Relaxed structures: BP

In a sheet of BP, one B atom in 16 was replaced by Al, Si or Ge. All runs used one cell of 32 atoms, in which the atoms and the in-plane lattice relaxed.

Al substituting for B in a sheet of BP, 1 in 16, relaxed in PBE (GPAW):
32
Lattice="12.8845 -0.0205 0 -6.46 11.1892 0 0 0 13" pbc="T T F"
P 4.703 10.175 5.641
B 4.805 8.368 6.185
B 3.19 11.167 6.185
P -1.621 4.683 6.308
B 9.651 5.572 6.276
P -3.215 7.444 6.309
P 3.211 7.433 6.311
B 1.606 8.386 6.31
P 1.583 10.253 6.311
P 9.672 1.85 6.362
B 8.049 2.779 6.392
P 8.044 4.644 6.402
B -0.003 5.598 6.435
B 6.431 5.582 6.392
P -0.002 7.458 6.366
P 6.438 7.451 6.362
B -1.613 8.388 6.435
B 6.444 -0.004 6.45
P 6.429 1.855 6.452
P 4.821 4.64 6.453
P 1.611 4.663 6.533
B 3.219 5.582 6.45
P -1.616 10.253 6.534
B 4.804 2.773 6.576
B -1.627 2.857 6.593
B -4.799 8.352 6.594
Al 6.386 11.146 6.746
P 3.201 1.848 6.878
B 1.592 2.838 6.886
B -3.206 11.149 6.886
P -0.086 2.121 7.373
P -4.666 10.054 7.374

Si substituting for B in a sheet of BP, 1 in 16, spin-polarized, relaxed in PBE (GPAW):
32
Lattice="12.9213 0 0 -6.4606 11.1901 0 0 0 13" pbc="T T F"
Si 12.908 0.005 5.523
P 3.221 1.872 6.444
P 9.674 1.872 6.444
P 6.447 7.461 6.444
P 6.447 1.87 6.487
B 1.613 2.836 6.503
B 4.831 2.802 6.476
B 8.063 2.802 6.476
B 11.281 2.836 6.503
P 4.832 4.667 6.487
P 8.062 4.667 6.487
B 6.447 5.601 6.476
B 4.809 8.371 6.503
B 8.085 8.371 6.503
B -3.209 11.188 6.503
B 3.182 11.188 6.503
B 6.447 0.009 6.566
P -0.014 1.946 6.593
P -1.635 4.683 6.605
P 1.608 4.683 6.605
B -0.014 5.604 6.616
B 3.22 5.598 6.566
B 9.674 5.598 6.566
P -3.233 7.452 6.605
P -0.014 7.465 6.634
P 3.206 7.452 6.605
B -1.625 8.395 6.616
B 1.598 8.395 6.616
P -4.793 10.225 6.593
P 4.766 10.225 6.593
P -1.612 10.26 6.605
P 1.585 10.26 6.605

Ge substituting for B in a sheet of BP, 1 in 16, spin-polarized, relaxed in PBE (GPAW):
32
Lattice="12.9121 0 0 -6.456 11.1822 0 0 0 13" pbc="T T F"
P -1.625 4.67 6.341
P 1.613 4.67 6.342
B -0.006 5.593 6.33
P -3.225 7.442 6.341
P 3.213 7.442 6.341
P -0.006 7.453 6.296
B -1.617 8.383 6.33
B 1.605 8.383 6.33
P -1.606 10.246 6.342
P 1.594 10.246 6.341
B 6.45 0 6.388
B 3.224 5.588 6.388
B 9.677 5.588 6.388
P -0.006 1.928 6.542
P 6.45 1.86 6.493
B -1.625 2.828 6.528
B 1.613 2.828 6.528
B 4.833 2.792 6.514
B 8.067 2.792 6.514
P 4.835 4.658 6.493
P 8.065 4.658 6.493
B 6.45 5.593 6.514
B -4.82 8.363 6.528
B 4.809 8.363 6.528
P -4.791 10.215 6.542
P 4.779 10.215 6.541
B -3.201 11.167 6.528
B 3.189 11.167 6.528
P 3.223 1.863 6.585
P 9.677 1.862 6.585
P 6.45 7.451 6.585
Ge 6.45 11.18 7.855
